Relaxed structures: CaLaZnIn

In CaLaZnIn, a fraction x of the Ca atoms was replaced by Eu. Every composition used one cell of 12 atoms with 3 of these sites, and the atoms and the lattice relaxed.

CaLaZnIn (Imm2), relaxed in PBEsol:
{"group": "Imm2", "cell": {"a": 5.333, "b": 5.333, "c": 7.544}, "sites": [["Ca", "2a", 0, 0, 0.0001], ["In", "2b", 0, 0.5, 0.2506], ["La", "2a", 0, 0, 0.5001], ["Zn", "2b", 0, 0.5, 0.7492]]}

CaLaZnIn (Imm2), relaxed in r2SCAN:
{"group": "Imm2", "cell": {"a": 5.406, "b": 5.406, "c": 7.65}, "sites": [["Ca", "2a", 0, 0, 0.9998], ["In", "2b", 0, 0.5, 0.2494], ["La", "2a", 0, 0, 0.4999], ["Zn", "2b", 0, 0.5, 0.7508]]}

CaLaZnIn (Imm2), relaxed in HSE06:
{"group": "Imm2", "cell": {"a": 5.43, "b": 5.431, "c": 7.685}, "sites": [["Ca", "2a", 0, 0, 0.9998], ["In", "2b", 0, 0.5, 0.2492], ["La", "2a", 0, 0, 0.4999], ["Zn", "2b", 0, 0.5, 0.7511]]}

CaLaZnIn (Imm2), relaxed in HSE12s:
{"group": "Imm2", "cell": {"a": 5.446, "b": 5.447, "c": 7.71}, "sites": [["Ca", "2a", 0, 0, 0.9998], ["In", "2b", 0, 0.5, 0.2492], ["La", "2a", 0, 0, 0.5], ["Zn", "2b", 0, 0.5, 0.7511]]}

Ca2EuLa3Zn3In3 (Imm2), spin-polarized, relaxed in r2SCAN:
{"group": "Imm2", "cell": {"a": 5.429, "b": 16.308, "c": 7.674}, "sites": [["Ca", "4d", 0, 0.3317, 0.0003], ["Eu", "2a", 0, 0, 0.9997], ["In", "2b", 0, 0.5, 0.2375], ["In", "4d", 0, 0.1696, 0.2556], ["La", "2a", 0, 0, 0.4974], ["La", "4d", 0, 0.336, 0.501], ["Zn", "2b", 0, 0.5, 0.7626], ["Zn", "4d", 0, 0.168, 0.7445]]}

Ca2EuLa3Zn3In3 (Imm2), spin-polarized, relaxed in HSE06:
{"group": "Imm2", "cell": {"a": 5.464, "b": 16.408, "c": 7.73}, "sites": [["Ca", "4d", 0, 0.3317, 0.9997], ["Eu", "2a", 0, 0, 0.0005], ["In", "2b", 0, 0.5, 0.7636], ["In", "4d", 0, 0.1697, 0.7441], ["La", "2a", 0, 0, 0.5026], ["La", "4d", 0, 0.3361, 0.499], ["Zn", "2b", 0, 0.5, 0.2352], ["Zn", "4d", 0, 0.1686, 0.2562]]}

Ca2EuLa3Zn3In3 (Imm2), spin-polarized, relaxed in HSE12s:
{"group": "Imm2", "cell": {"a": 5.482, "b": 16.466, "c": 7.763}, "sites": [["Ca", "4d", 0, 0.3316, 0.0003], ["Eu", "2a", 0, 0, 0.9994], ["In", "2b", 0, 0.5, 0.2358], ["In", "4d", 0, 0.1699, 0.2562], ["La", "2a", 0, 0, 0.4971], ["La", "4d", 0, 0.3362, 0.5011], ["Zn", "2b", 0, 0.5, 0.7656], ["Zn", "4d", 0, 0.1689, 0.7434]]}

CaEu2La3Zn3In3 (Imm2), spin-polarized, relaxed in r2SCAN:
{"group": "Imm2", "cell": {"a": 5.449, "b": 16.376, "c": 7.701}, "sites": [["Ca", "2b", 0, 0.5, 0.0003], ["Eu", "4d", 0, 0.1649, 0.0001], ["In", "2a", 0, 0, 0.2629], ["In", "4d", 0, 0.3366, 0.2431], ["La", "2b", 0, 0.5, 0.5017], ["La", "4d", 0, 0.1698, 0.4988], ["Zn", "2a", 0, 0, 0.7369], ["Zn", "4d", 0, 0.3355, 0.7571]]}

CaEu2La3Zn3In3 (Imm2), spin-polarized, relaxed in HSE12s:
{"group": "Imm2", "cell": {"a": 5.522, "b": 16.596, "c": 7.808}, "sites": [["Ca", "2b", 0, 0.5, 0.0006], ["Eu", "4d", 0, 0.1648, 0.9999], ["In", "2a", 0, 0, 0.2652], ["In", "4d", 0, 0.3372, 0.2416], ["La", "2b", 0, 0.5, 0.5015], ["La", "4d", 0, 0.1704, 0.4988], ["Zn", "2a", 0, 0, 0.7329], ["Zn", "4d", 0, 0.3367, 0.7596]]}

EuLaZnIn (Imm2), spin-polarized, relaxed in PBEsol:
{"group": "Imm2", "cell": {"a": 5.37, "b": 5.37, "c": 7.58}, "sites": [["Eu", "2a", 0, 0, 0], ["In", "2b", 0, 0.5, 0.2499], ["La", "2a", 0, 0, 0.5], ["Zn", "2b", 0, 0.5, 0.7501]]}

EuLaZnIn (Imm2), spin-polarized, relaxed in r2SCAN:
{"group": "Imm2", "cell": {"a": 5.471, "b": 5.473, "c": 7.737}, "sites": [["Eu", "2a", 0, 0, 0], ["In", "2b", 0, 0.5, 0.7499], ["La", "2a", 0, 0, 0.5], ["Zn", "2b", 0, 0.5, 0.2501]]}

EuLaZnIn (Imm2), spin-polarized, relaxed in HSE06:
{"group": "Imm2", "cell": {"a": 5.541, "b": 5.542, "c": 7.816}, "sites": [["Eu", "2a", 0, 0, 0], ["In", "2b", 0, 0.5, 0.75], ["La", "2a", 0, 0, 0.5], ["Zn", "2b", 0, 0.5, 0.25]]}

EuLaZnIn (started in Imm2), spin-polarized, relaxed in HSE12s:
{"group": "I-4m2", "cell": {"a": 5.57, "c": 7.859}, "sites": [["Eu", "2b", 0, 0, 0.5], ["In", "2d", 0, 0.5, 0.75], ["La", "2a", 0, 0, 0], ["Zn", "2c", 0, 0.5, 0.25]]}
